Tetragonal CaTaNbIr3 from first principles

CaTaNbIr3 was modelled from CaNb2Ru3 (P4/mmm) by replacing 50% of the Nb by Ta in an ordered pattern, then replacing Ru by Ir.

How was it computed?
We optimised the atoms and lattice with plane-wave PBEsol in our DFT code, keeping the symmetry. We then ran the hybrid HSE06 (our DFT code) on the result. For comparison we relaxed it with the machine-learned potential PET-OMat-S.

Computing times, on virtual CPUs of a shared AMD EPYC server
Method | k-points | One run
PBEsol (our DFT code) | 7×7×7 | 56 s on 1 CPU
SCAN+rVV10 (VASP) | 7×7×7 | not given
r2SCAN (VASP) | 7×7×7 | not given
HSE06 (our DFT code) | 7×7×7 | 42 s on 16 CPUs
PET-OMat-S | n/a | under 1 s on 1 CPU
PBEsol+DMFT (w2dynamics) | 8×8×8 | not given
One run is the wall time to compute the 12-atom cell from scratch, at fixed geometry with those k-points, plus any analysis of its bands, orbitals and charges, which differs between methods. DMFT's k-points and times are for primitive cells, which can have fewer atoms, and one run covers its bands and all the iterations of its loop.

PBEsol: This metal's shear constants change too much with the k-mesh or smearing to give. HSE06 tends to make a metal's bands too wide and its moments too large, so a GGA is often nearer to measurement. The density of states is a broadened average over interpolated bands, and can be 20% or more from the value at the Fermi level itself.

What does the calculation predict?
Property | PBEsol | HSE06 | PET-OMat-S
Formation energy (eV/atom) | −0.404 | n/a | −0.436
Volume per atom (Å³) | 16.80 | n/a | 17.50
Bulk modulus (GPa) | 154 | n/a | 140
Density of states within 0.4 eV of E_F (states/eV per atom) | 0.79 | 0.57 | n/a
Highest phonon at Γ (cm⁻¹) | 270 | n/a | 262

It has no band gap in PBEsol, and the states at the Fermi level are mainly Ir d, Nb d and Ta d. It has none in HSE06 either. Dynamical mean-field theory (PBEsol+DMFT in w2dynamics; U = 3 eV and J = 0.48 eV on Nb d) describes the paramagnet at 600 K. Such results depend on U and J. The paramagnet is a Fermi liquid. It has a mass enhancement of 1.0 and no large unscreened d moment.

What is known of its stability?
At 0 K, PBEsol finds no imaginary vibration at the zone centre, though PET-OMat-S finds it unstable, with imaginary vibration in a supercell of 48 atoms (down to 26i cm⁻¹).

Where are the atoms?
The crystal is tetragonal (I4/mmm). Its primitive cell in extended XYZ format, in Å:
12
Lattice="-2.9818 2.9818 0 -2.9818 -2.9818 0 2.9818 0 11.3392" pbc="T T T"
Ca 0 0 0
Ca -2.982 0 0
Ta 0 0 3.821
Ta -2.982 0 7.518
Nb -2.982 0 3.809
Nb 0 0 7.53
Ir -1.491 -1.491 5.67
Ir -1.491 1.491 5.67
Ir -1.491 -1.491 2.185
Ir -1.491 1.491 2.185
Ir -1.491 -1.491 9.154
Ir -1.491 1.491 9.154